Crystal record: Cs4Au3Ag (Pmm2)

The starting structure is a calculated one from the Alexandria database (agm005941404).

Structure relaxed by r2SCAN in our DFT code. Relaxed separately: PBEsol (our DFT code), the machine-learned potential MACE-MPA-0 and the hybrid HISS (our DFT code).

Computing times, on virtual CPUs of a shared AMD EPYC server
Method | k-points | One run
r2SCAN (our DFT code) | 8×8×3 | 3.3 min on 1 CPU
PBEsol (our DFT code) | 8×8×3 | 2 min on 1 CPU
SCAN+rVV10 (VASP) | 8×8×3 | not given
r2SCAN+SOC (our DFT code) | 8×8×3 | 1.8 min on 6 CPUs
HISS (our DFT code) | 8×8×3 | 86 s on 12 CPUs
HSE06 (our DFT code) | 8×8×3 | 86 s on 12 CPUs
MACE-MPA-0 | n/a | under 1 s on 1 CPU
One run is the wall time to compute the 8-atom cell from scratch, at fixed geometry with those k-points, plus any analysis of its bands, orbitals and charges, which differs between methods.

HISS is a doubly range-separated hybrid on PBE, with exact exchange only at middle range.

Property | Method and value
Formation energy (eV/atom) | r2SCAN gives −0.270, PBEsol gives −0.149, MACE-MPA-0 gives −0.245
Volume per atom (Å³) | r2SCAN gives 41.04, PBEsol gives 38.64, MACE-MPA-0 gives 43.66, HISS gives 42.95
Bulk modulus (GPa) | PBEsol gives 14, MACE-MPA-0 gives 12
Shear modulus (GPa) | PBEsol gives 6, MACE-MPA-0 gives 6
Debye temperature from elasticity (K) | PBEsol gives 97, MACE-MPA-0 gives 96

It has no band gap in r2SCAN.

At 0 K, r2SCAN finds no imaginary vibration at the zone centre.

The crystal is orthorhombic (Pmm2). Its primitive cell in extended XYZ format, in Å:
8
Lattice="5.0095 0 0 0 5.1199 0 0 0 12.8022" pbc="T T T"
Ag 0 0 8.76
Cs 0 0 12.802
Cs 0 2.56 6.233
Cs 2.505 0 3.534
Cs 2.505 2.56 9.97
Au 0 2.56 2.517
Au 2.505 0 7.4
Au 2.505 2.56 0.99